MnOsSn (P63/mmc)

MnOsSn was built from MnFeSn (P63/mmc; itself made from MnFeGe by substitution) by replacing Fe by Os.

Structure relaxed by PBEsol in the program GPAW. Also run on that structure: r2SCAN (VASP). Relaxed separately: the machine-learned potential SevenNet-0.

Computing times, on virtual CPUs of a shared server
Method | k-points | One run
PBEsol (GPAW) | 10×10×7 | 2.2 min on 6 CPUs
r2SCAN (VASP) | 10×10×7 | not given
SevenNet-0 | n/a | under 1 s on 1 CPU
One run is the wall time to compute the 6-atom cell from scratch, at fixed geometry with those k-points, plus any analysis of its bands, orbitals and charges, which differs between methods.

A machine-learned potential finds that this structure, once disturbed, distorts and gains at least 78 meV per atom. The density of states is a broadened average over interpolated bands, and can be 20% or more from the value at the Fermi level itself. The formation energy's elemental references include antiferromagnetic fcc Mn. The spins were started parallel, and another order may lie lower.

The crystal is hexagonal (P63/mmc). Its primitive cell in JSON:
{"lattice_angstrom": [[4.498, 0.0, 0.0], [-2.249, 3.8954, 0.0], [0.0, 0.0, 5.4004]], "species": ["Mn", "Mn", "Os", "Os", "Sn", "Sn"], "fractional": [[0.0, 0.0, 0.0], [0.0, 0.0, 0.5], [0.3333, 0.6667, 0.75], [0.6667, 0.3333, 0.25], [0.3333, 0.6667, 0.25], [0.6667, 0.3333, 0.75]]}

Property | Method and value
Formation energy (eV/atom) | PBEsol gives 0.398, SevenNet-0 gives 0.251
Spin moment per atom (μB) | PBEsol gives 0.99, r2SCAN gives 1.22
Volume per atom (Å³) | PBEsol gives 15.77, SevenNet-0 gives 16.79
Density of states at E_F (states/eV per atom) | PBEsol gives 0.84, r2SCAN gives 0.53

It has no band gap in PBEsol, and the states at the Fermi level are mainly Mn d and Os d. In VASP, PBEsol gives a spin moment per atom of 1.08 μB. Local-orbital PBEsol in the program CP2K disagrees on the formation energy, giving 0.613 eV/atom.

At 0 K, SevenNet-0 finds it unstable, with imaginary vibration at the zone centre (down to 80i cm⁻¹). In PBEsol it is unstable against its elements.